Monoclinic Y4Sc2InBN8 from first principles

This crystal was modelled from Y2ScAlN4 (R3m; itself made from ScN by substitution) by replacing 50% of the Al by In in an ordered pattern, then replacing Al by B.

Structure relaxed by PBE in the program VASP. Also run on that structure: r2SCAN (VASP). Relaxed separately: the machine-learned potential PET-OMat-S.

Computing times, on virtual CPUs of a shared server
Method | k-points | One run
PBE (VASP) | 8×5×3 | 4.3 min on 4 CPUs
r2SCAN (VASP) | 8×5×3 | 7.3 min on 8 CPUs
PET-OMat-S | n/a | under 1 s on 1 CPU
One run is the wall time to compute the 16-atom cell from scratch, at fixed geometry with those k-points, plus any analysis of its bands, orbitals and charges, which differs between methods.

An atom moved by 1.3 Å as the cell relaxed, so its bonds may not be those that it was built with. The cell's proportions changed by 27% as it relaxed.

The crystal is monoclinic (Pm). Its primitive cell in POSCAR format:
Y4Sc2InBN8
1.0
3.4587 0 0
0 -5.8935 0.7288
0 3.3098 -11.5326
N In B Sc Y
8 1 1 2 4
Direct
0.5 0.8138 0.1303
0 0.3124 0.1289
0 0.1905 0.3845
0.5 0.6777 0.3886
0 0.006 0.582
0.5 0.5603 0.6498
0.5 0.9343 0.8712
0 0.4697 0.9009
0 0.3481 0.7194
0.5 0.7624 0.7592
0.5 0.0705 0.4891
0 0.6266 0.5035
0 0.8761 0.9964
0.5 0.3686 0.9909
0 0.7368 0.2469
0.5 0.2463 0.2583

Y has 6 N at 2.23 to 2.55 Å.

At 0 K, PET-OMat-S finds no imaginary vibration in a supercell of 32 atoms.

Property | Method and value
Band gap (eV) | PBE gives 0.79, r2SCAN gives 1.15
Formation energy (eV/atom) | PBE gives −1.286, PET-OMat-S gives −1.344
Volume per atom (Å³) | PBE gives 14.17, PET-OMat-S gives 14.15
Bulk modulus (GPa) | PET-OMat-S gives 115
Harmonic-mean electron mass (m_e) | PBE gives 0.405

In PBE the gap is indirect; the valence edge is mainly N p; the conduction edge is mainly Y d and Sc d.